Relaxed structures: InPbClI2

The amount of Te in a sheet of InPbClI2 was varied, by putting it in place of one I atom in cells of 30, 20 and 10 atoms. In each cell the atoms and the in-plane lattice relaxed.

A sheet of InPbClI2, relaxed in PBEsol:
10
Lattice="0 4.5038 0 -10.9352 0 0 0 0 19.6074" pbc="T T F"
In -8.201 2.252 6.84
I -4.946 2.252 7.611
I -0.522 2.252 7.611
Cl -8.201 0 8.761
Pb -5.468 0 9.804
Pb 0 0 9.804
Cl -2.734 0 10.846
I -10.413 2.252 11.997
I -5.989 2.252 11.997
In -2.734 2.252 12.768

A sheet of InPbClI2, relaxed in r2SCAN:
10
Lattice="0 4.5593 0 -11.0591 0 0 0 0 19.6074" pbc="T T F"
In -8.294 2.28 6.779
I -4.997 2.28 7.594
I -0.533 2.28 7.594
Cl -8.294 0 8.729
Pb -5.53 0 9.804
Pb 0 0 9.804
Cl -2.765 0 10.879
I -10.526 2.28 12.013
I -6.062 2.28 12.013
In -2.765 2.28 12.828

Te substituting for I in a sheet of InPbClI2, 8.33% Te, relaxed in PBEsol:
30
Lattice="0 13.6044 0 -10.8219 0 0 0 0 19.6074" pbc="T T F"
In -8.146 2.267 6.79
In -8.211 6.815 6.789
In -8.211 11.324 6.789
I -0.527 2.267 7.62
I -0.507 6.834 7.585
I -0.507 11.305 7.585
I -4.861 6.735 7.709
I -4.861 11.404 7.709
I -4.875 2.267 7.76
Cl -8.145 0.014 8.687
Cl -8.145 4.521 8.687
Cl -8.106 9.07 8.706
Pb -5.502 4.584 9.844
Pb -10.819 9.07 9.765
Pb -5.42 9.07 9.835
Pb -5.502 13.555 9.844
Pb -10.792 0.065 9.877
Pb -10.792 4.47 9.877
Cl -2.749 4.672 10.768
Cl -2.749 13.467 10.768
Cl -2.704 9.07 10.886
I -10.295 6.807 11.989
I -5.954 6.854 12.042
I -10.295 11.333 11.989
I -5.954 11.285 12.042
Te -10.443 2.267 12.082
I -5.625 2.267 12.247
In -2.517 2.267 12.218
In -2.674 6.85 12.814
In -2.674 11.289 12.814

Te substituting for I in a sheet of InPbClI2, 8.33% Te, relaxed in r2SCAN:
30
Lattice="0 13.7467 0 -10.9874 0 0 0 0 19.6074" pbc="T T F"
In -8.276 2.291 6.735
In -8.375 6.896 6.739
In -8.375 11.433 6.739
I -0.502 6.907 7.524
I -0.502 11.422 7.524
I -0.522 2.291 7.581
I -4.942 2.291 7.733
I -4.907 6.818 7.72
I -4.907 11.511 7.72
Cl -8.262 0.017 8.671
Cl -8.262 4.565 8.671
Cl -8.256 9.164 8.709
Pb -0.025 9.164 9.745
Pb -5.579 4.635 9.829
Pb -5.579 13.694 9.829
Pb -10.956 0.078 9.877
Pb -10.956 4.504 9.877
Pb -5.523 9.164 9.868
Cl -2.782 4.679 10.78
Cl -2.782 13.65 10.78
Cl -2.768 9.164 10.931
I -10.461 6.889 11.988
I -10.461 11.44 11.988
Te -10.618 2.291 12.084
I -6.043 6.906 12.077
I -6.043 11.423 12.077
I -5.66 2.291 12.304
In -2.549 2.291 12.29
In -2.716 6.897 12.862
In -2.716 11.431 12.862

Te substituting for I in a sheet of InPbClI2, 25% Te, spin-polarized, relaxed in PBEsol:
10
Lattice="0 4.4776 0 -11.3328 0 0 0 0 19.6074" pbc="T T F"
In -8.765 2.239 6.94
I -0.462 2.239 7.621
I -5.17 2.239 7.798
Cl -8.517 0 8.911
Pb -5.799 0 9.855
Pb -11.25 0 9.999
Cl -2.894 0 10.386
In -2.633 2.239 12.062
Te -11.139 2.239 12.187
I -5.702 2.239 12.278
